La5YO9 (P31m)

The starting structure is that of La2O3 (P-3m1), with 1/6 of the La replaced by Y in one ordered arrangement.

Method
We optimised the atoms and lattice with plane-wave HSE06 in our DFT code, keeping the symmetry. For comparison we relaxed it with r2SCAN (our DFT code), the machine-learned potential SevenNet-0 and r2SCAN+D3(BJ) (our DFT code).

Computing times, on virtual CPUs of a shared AMD EPYC server
Method | k-points | One run
HSE06 (our DFT code) | 5×5×5 | 1.7 min on 4 CPUs
r2SCAN (our DFT code) | 5×5×5 | 91 s on 1 CPU
r2SCAN+D3(BJ) (our DFT code) | 5×5×5 | 1.9 min on 2 CPUs
OFR2 (VASP) | 5×5×5 | not given
r2SCAN0 (our DFT code) | 3×3×3 | 2.2 min on 2 CPUs
SevenNet-0 | n/a | under 1 s on 1 CPU
One run is the wall time to compute the 15-atom cell from scratch, at fixed geometry with those k-points, plus any analysis of its bands, orbitals and charges, which differs between methods. Semilocal runs correct the energies, forces and stresses of r2SCAN0 (our DFT code) for a coarse k-mesh, and a single run's time leaves them out.

Structure
The crystal is trigonal (P31m). Its primitive cell in POSCAR format:
La5YO9
1.0
6.7174 0 0
-3.3587 5.8174 0
0 0 6.082
O Y La
9 1 5
Direct
0.6763 0 0.6514
0.3333 0.6667 0.353
0.3155 0 0.9991
0.3237 0.3237 0.6514
0 0 0.3701
0 0.3155 0.9991
0 0.6763 0.6514
0.6667 0.3333 0.353
0.6845 0.6845 0.9991
0 0 0.7444
0.6735 0 0.2429
0.3333 0.6667 0.7496
0.3265 0.3265 0.2429
0 0.6735 0.2429
0.6667 0.3333 0.7496

La has 7 O at 2.33 to 2.83 Å; Y has 7 O at 2.25 to 2.63 Å.

Stability
At 0 K, PBEsol in our DFT code finds no imaginary vibration at the zone centre.

Properties
Property | HSE06 | r2SCAN | SevenNet-0 | r2SCAN+D3(BJ)
Band gap (eV) | 5.35 | 4.29 | n/a | 4.29
Formation energy (eV/atom) | −3.530 | −3.698 | −3.471 | −3.747
Volume per atom (Å³) | 15.84 | 15.94 | 16.18 | 15.78
Bulk modulus (GPa) | n/a | n/a | 106 | n/a
Harmonic-mean electron mass (m_e) | n/a | 1.276 | n/a | 1.252
Harmonic-mean hole mass (m_e) | n/a | 2.48 | n/a | 2.42
Shear modulus (GPa) | n/a | n/a | 29 | n/a

In HSE06 the gap is indirect.